Crystal record: MgCoBO4 (Ccc2)

The starting structure is that of CaGaBO4 (Ccc2), with Ga replaced by Co, and Ca replaced by Mg.

VASP relaxed the atoms and the lattice in PBE+U, with PBE PAW potentials (B, O, Mg, Co), a 520 eV cutoff, Gaussian smearing of 0.05 eV, U = 3.32 eV on Co d and 3×3×4 k-points along the computed cell's own vectors. r2SCAN was run once at that geometry, with no U, from the same starting spins. The spins are collinear and spin–orbit coupling is left out, so no moment has an orbital part. An atom's moment is the part within a sphere round it, so the atoms' moments needn't add up to the cell's. In a test, such moments on V to Ni lay typically 0.2 to 0.4 μB from measured ordered moments. In a test, a search of spin orders like the one below ended with antiparallel spins for three in four known antiferromagnets, and with parallel ones for seven in eight ferromagnets.

Computing times, on virtual CPUs of a shared Intel Xeon server
Method | k-points | Work | Runs | Total CPU time
PBE+U (VASP) | 3×3×4 | 1 cell of 28 atoms, relaxed | 26 | 14 h
r2SCAN (VASP) | 3×3×4 | 1 cell of 28 atoms, fixed geometry | 1 | 48 min
A total includes any relaxation, mostly from another method's geometry, and further runs for band edges, spin states, other properties or references, whose cells and meshes can differ.

The PBE+U formation energy is against the pure elements, each relaxed by the same method but with no U on Co. It includes the fitted corrections of Wang et al. (2021) that the Materials Project uses: −0.687 eV for each O and −1.638 eV for each Co. In a test on known compounds, such values lay typically 0.05 eV per atom from measured enthalpies, and over 0.18 in one case of ten. It doesn't show whether the crystal is stable against other compounds.

Net spin moment of the 28-atom cell: PBE+U gives 0.00 μB, r2SCAN gives 0.00 μB
Formation energy: PBE+U gives −2.317 eV/atom
Volume: PBE+U gives 11.65 Å³ per atom

In PBE+U the state given has antiparallel spins that cancel, and a gap at the computed k-points. Its spins started with sizes of 4 μB on Co. The crystal was first relaxed from a start with parallel spins, and two other patterns of signs were then tried at that geometry. The lower lay 105 meV per atom of Co below the first state, so it was relaxed in its turn and is the one given. The first had parallel spins, with a net moment of 16.00 μB for this cell. An order that wasn't tried may lie lower. The relaxation kept the symmetry of the atoms and their starting spins. Any distortions of under 0.02 Å were then averaged out.

The crystal is orthorhombic (Ccc2). Its 28-atom cell in JSON:
{"lattice_angstrom": [[4.1007, -7.3199, 0.0], [4.1007, 7.3199, 0.0], [0.0, 0.0, 5.4325]], "species": ["B", "B", "B", "B", "O", "O", "O", "O", "O", "O", "O", "O", "O", "O", "O", "O", "O", "O", "O", "O", "Mg", "Mg", "Mg", "Mg", "Co", "Co", "Co", "Co"], "fractional": [[0.1437, 0.3506, 0.1473], [0.6494, 0.8563, 0.6473], [0.8563, 0.6494, 0.1473], [0.3506, 0.1437, 0.6473], [0.7217, 0.9733, 0.8494], [0.565, 0.6699, 0.7068], [0.3265, 0.7625, 0.0976], [0.6699, 0.565, 0.2068], [0.435, 0.3301, 0.7068], [0.0849, 0.3405, 0.9057], [0.2375, 0.6735, 0.5976], [0.7625, 0.3265, 0.5976], [0.6595, 0.9151, 0.4057], [0.0267, 0.2783, 0.3494], [0.9151, 0.6595, 0.9057], [0.6735, 0.2375, 0.0976], [0.9733, 0.7217, 0.3494], [0.2783, 0.0267, 0.8494], [0.3301, 0.435, 0.2068], [0.3405, 0.0849, 0.4057], [0.5468, 0.7186, 0.1033], [0.2814, 0.4532, 0.6033], [0.4532, 0.2814, 0.1033], [0.7186, 0.5468, 0.6033], [0.7678, 0.1774, 0.3559], [0.1774, 0.7678, 0.8559], [0.8226, 0.2322, 0.8559], [0.2322, 0.8226, 0.3559]]}

Spin moments in μB, in the same order of atoms:
PBE+U: 0.00 0.00 0.00 0.00 −0.14 −0.01 −0.03 −0.01 0.01 −0.11 0.03 −0.03 0.11 0.14 0.11 0.03 −0.14 0.14 0.01 −0.11 0.00 0.00 0.00 0.00 2.92 2.92 −2.92 −2.92
r2SCAN: 0.00 0.00 0.00 0.00 −0.15 −0.01 −0.05 −0.01 0.01 −0.12 0.05 −0.05 0.12 0.15 0.12 0.05 −0.15 0.15 0.01 −0.12 0.00 0.00 0.00 0.00 2.83 2.83 −2.83 −2.83